Crystal record: Cu4AlGa3O8 (P-3m1)

Cu4AlGa3O8 was derived from Cu4InGa3O8 (P-3m1; itself made from CuGaO2 by substitution) by replacing In by Al.

How was it computed?
PBE: plane-wave DFT (Quantum ESPRESSO), gave the structure
MACE-MPA-0: machine-learned potential, relaxed for itself
r2SCAN: meta-GGA DFT (GPAW), at the PBE geometry
PBEsol: plane-wave DFT (VASP), relaxed for itself

Computing times, on virtual CPUs of a shared server
Method | k-points | One run
PBE (Quantum ESPRESSO) | 9×9×1 | 2.6 min on 8 CPUs
PBEsol (VASP) | 9×9×1 | not given
r2SCAN (GPAW) | 9×9×1 | not given
MACE-MPA-0 | n/a | under 1 s on 1 CPU
One run is the wall time to compute the 16-atom cell from scratch, at fixed geometry with those k-points, plus any analysis of its bands, orbitals and charges, which differs between methods.

What does the calculation predict?
Property | PBE | MACE-MPA-0 | r2SCAN | PBEsol
Band gap (eV) | 0.95 | n/a | 1.23 | 1.11
Formation energy (eV/atom) | −1.477 | −1.644 | n/a | −1.587
Volume per atom (Å³) | 11.09 | 11.16 | n/a | 10.69
Bulk modulus (GPa) | n/a | 143 | n/a | n/a
Harmonic-mean electron mass (m_e) | 0.536 | n/a | n/a | 0.551

In PBE the gap is indirect; the valence edge is mainly Cu d; the conduction edge is mainly Cu d, Ga s and O s.

What is known of its stability?
At 0 K, MACE-MPA-0 finds no imaginary vibration in a supercell of 64 atoms.

Where are the atoms?
data_Cu4AlGa3O8
_symmetry_space_group_name_H-M 'P-3m1'
_symmetry_Int_Tables_number 164
_cell_length_a 2.981
_cell_length_b 2.981
_cell_length_c 23.056
_cell_angle_alpha 90
_cell_angle_beta 90
_cell_angle_gamma 120
loop_
_atom_site_label
_atom_site_fract_x
_atom_site_fract_y
_atom_site_fract_z
O1 0.3333 0.6667 0.2035
O2 0.6667 0.3333 0.4553
O3 0.3333 0.6667 0.0409
O4 0.6667 0.3333 0.2929
Cu1 0.6667 0.3333 0.3741
Cu2 0.3333 0.6667 0.1223
Ga1 0 0 0.2482
Ga2 0 0 0.5
Al1 0 0 0

Al has 6 O at 1.96 Å; Ga has 6 O at 2.01 Å.